Computed properties of SrScAgSeTe2 (Cmcm)

The starting structure is a calculated one from the Open Quantum Materials Database.

We optimised the atoms and lattice with plane-wave HSE06 in our DFT code, keeping the symmetry. For comparison we relaxed it with r2SCAN (our DFT code) and the machine-learned potential PET-OMAD-S+D3(BJ).

Computing times, on virtual CPUs of a shared AMD EPYC server
Method | k-points | One run
HSE06 (our DFT code) | 6×6×3 | 82 s on 8 CPUs
r2SCAN (our DFT code) | 6×6×3 | 2.1 min on 1 CPU
r2SCAN+D3(BJ)-ATM (our DFT code) | 6×6×3 | 89 s on 1 CPU
PET-OMAD-S+D3(BJ) | n/a | under 1 s on 1 CPU
One run is the wall time to compute the 12-atom cell from scratch, at fixed geometry with those k-points, plus any analysis of its bands, orbitals and charges, which differs between methods.

Spin-orbit coupling is left out of the properties listed below, though the crystal holds Te.

The crystal is orthorhombic (Cmcm). Its primitive cell in POSCAR format:
SrScAgSeTe2
1.0
2.1467 -7.1552 0
2.1467 7.1552 0
0 0 10.6746
Sc Se Sr Ag Te
2 2 2 2 4
Direct
0 0 0
0 0 0.5
0.9207 0.0793 0.25
0.0793 0.9207 0.75
0.2584 0.7416 0.25
0.7416 0.2584 0.75
0.5258 0.4742 0.25
0.4742 0.5258 0.75
0.6405 0.3595 0.0448
0.3595 0.6405 0.9552
0.3595 0.6405 0.5448
0.6405 0.3595 0.4552

Property | Method and value
Band gap (eV) | HSE06 gives 1.30, r2SCAN gives 0.86
Formation energy (eV/atom) | HSE06 gives −1.379, r2SCAN gives −1.391, PET-OMAD-S+D3(BJ) gives −1.228
Volume per atom (Å³) | HSE06 gives 27.33, r2SCAN gives 27.48, PET-OMAD-S+D3(BJ) gives 24.66
Bulk modulus (GPa) | PET-OMAD-S+D3(BJ) gives 53
Harmonic-mean electron mass (m_e) | r2SCAN gives 0.607

In HSE06 the gap is indirect. PBEsol in our DFT code disagrees on the band gap, giving 0.38 eV. LDA in the program VASP disagrees on the band gap, giving 0.46 eV.

At 0 K, PBEsol in our DFT code finds no imaginary vibration at the zone centre.